Relaxed structures: Se

One point defect at a time was put into pure Se: Se vacancy; N interstitial; H interstitial. The perfect cell has 27 atoms. Its lattice was held, and the atoms relaxed.

A neutral N interstitial in Se (P3221), 27-atom cell, relaxed in PBE+D3(BJ):
28
Lattice="0 7.0425 5.1305 -6.099 3.5212 -5.1305 -6.099 -3.5212 5.1305" pbc="T T T"
Se -6.838 2.449 -2.602
Se -6.621 4.279 -0.958
Se -8.527 0.854 -0.88
Se -4.555 0.863 -0.908
Se -11.002 0.43 0.705
Se -6.996 0.023 0.846
Se -3.052 0.072 0.82
Se -5.133 3.515 0.78
Se -7.208 6.916 0.838
Se -9.182 3.63 0.855
N -5.326 9.43 1.478
Se -4.548 -0.77 2.543
Se -8.575 -0.721 2.524
Se -6.599 2.697 2.538
Se -2.543 2.706 2.522
Se -4.507 6.153 2.548
Se -10.671 2.779 2.605
Se -8.693 6.117 2.565
Se -6.644 -2.489 4.202
Se -6.587 4.414 4.245
Se -8.603 0.945 4.257
Se -4.576 0.952 4.263
Se -2.516 4.383 4.269
Se -10.685 4.389 4.382
Se -7.13 0.075 5.986
Se -9.114 3.5 6.011
Se -5.089 3.586 5.962
Se -6.544 2.77 7.721

A neutral H interstitial in Se (P3221), 27-atom cell, relaxed in PBE+D3(BJ):
28
Lattice="0 7.0425 5.1305 -6.099 3.5212 -5.1305 -6.099 -3.5212 5.1305" pbc="T T T"
Se -6.697 2.754 -2.456
Se -4.567 0.879 -0.852
Se -8.713 0.812 -0.759
Se -6.638 4.442 -0.751
Se -7.087 0.031 0.849
Se -3.051 0.065 0.861
Se -9.233 3.526 0.901
Se -5.127 3.523 0.915
Se -7.198 7.114 0.93
Se -11.229 0.032 1.019
H -9.947 -0.408 1.95
Se -4.568 -0.81 2.566
Se -10.735 2.701 2.618
Se -6.625 2.677 2.606
Se -2.545 2.674 2.642
Se -8.696 6.188 2.607
Se -4.602 6.185 2.587
Se -8.429 -1.029 2.673
Se -6.713 -2.483 4.205
Se -8.615 0.8 4.338
Se -4.592 0.882 4.306
Se -10.714 4.43 4.318
Se -6.639 4.414 4.278
Se -2.552 4.423 4.322
Se -9.222 3.491 5.983
Se -5.143 3.576 6
Se -7.138 0.007 6.059
Se -6.623 2.775 7.715
